Magnetic moments of BiCr7O12 (C2/m)

The starting structure is that of BiMn7O12 (C2/m), with Mn replaced by Cr.

VASP relaxed the atoms and the lattice in PBE+U, with PBE PAW potentials (O, Cr_pv, Bi), a 520 eV cutoff, Gaussian smearing of 0.05 eV, U = 3.7 eV on Cr d and 4×4×5 k-points along the computed cell's own vectors. r2SCAN was run once at that geometry, with no U, from the same starting spins. Its potential for Cr has the 3p shell in the core. The spins are collinear and spin–orbit coupling is left out, so no moment has an orbital part. An atom's moment is the part within a sphere round it, so the atoms' moments needn't add up to the cell's. In a test, such moments on V to Ni lay typically 0.2 to 0.4 μB from measured ordered moments. In a test, a search of spin orders like the one below ended with antiparallel spins for three in four known antiferromagnets, and with parallel ones for seven in eight ferromagnets.

Computing times, on virtual CPUs of a shared Intel Xeon server
Method | k-points | Work | Runs | Total CPU time
PBE+U (VASP) | 4×4×5 | 1 cell of 20 atoms, relaxed | 6 | 3.1 h
r2SCAN (VASP) | 4×4×5 | 1 cell of 20 atoms, fixed geometry | 1 | 72 min
A total includes any relaxation, mostly from another method's geometry, and further runs for band edges, spin states, other properties or references, whose cells and meshes can differ.

A machine-learned potential finds that the relaxed structure, once disturbed, distorts and gains about 32 meV per atom or more. The PBE+U formation energy is against the pure elements, each relaxed by the same method but with no U on Cr. It includes the fitted corrections of Wang et al. (2021) that the Materials Project uses: −0.687 eV for each O and −1.999 eV for each Cr. In a test on known compounds, such values lay typically 0.05 eV per atom from measured enthalpies, and over 0.18 in one case of ten. It doesn't show whether the crystal is stable against other compounds.

Property | Method and value
Net spin moment of the 20-atom cell | PBE+U gives 21.00 μB, r2SCAN gives 21.00 μB
Formation energy | PBE+U gives −2.106 eV/atom
Volume | PBE+U gives 10.61 Å³ per atom

In PBE+U the state given has parallel spins, and a gap at the computed k-points. Its spins started with sizes of 4 μB on Cr. The crystal was first relaxed from a start with parallel spins, and two other patterns of signs were then tried at that geometry. The first state is the one given. The nearest other had antiparallel spins that don't cancel, with a net moment of 3.00 μB for this cell, and lay 15 meV per atom of Cr above it. An order that wasn't tried may lie lower. The relaxation kept the symmetry of the atoms and their starting spins. Any distortions of under 0.02 Å were then averaged out.

The crystal is monoclinic (C2/m). Its 20-atom cell in POSCAR format:
BiCr7O12
1.0
5.3924 -3.7548 0.0239
5.3924 3.7548 0.0239
-5.3641 0 5.215
O Cr Bi
12 7 1
Direct
0.1806 0.8241 0.3098
0.1759 0.8194 0.6902
0.8194 0.1759 0.6902
0.8241 0.1806 0.3098
0.7105 0.7105 0.8702
0.2895 0.2895 0.1298
0.3408 0.3408 0.5495
0.6592 0.6592 0.4505
0.8721 0.4879 0.1758
0.5121 0.1279 0.8242
0.1279 0.5121 0.8242
0.4879 0.8721 0.1758
0.5 0.5 0.5
0 0 0.5
0.5 0.5 0
0 0.5 0
0.5 0 0
0.5 0 0.5
0 0.5 0.5
0 0 0

Spin moments in μB, in the same order of atoms:
PBE+U: −0.05 −0.05 −0.05 −0.05 −0.04 −0.04 −0.08 −0.08 −0.05 −0.05 −0.05 −0.05 3.06 3.06 3.04 2.93 2.93 2.94 2.94 0.06
r2SCAN: −0.03 −0.03 −0.03 −0.03 −0.01 −0.01 −0.06 −0.06 −0.02 −0.02 −0.02 −0.02 3.12 3.09 3.01 2.84 2.84 2.87 2.87 0.07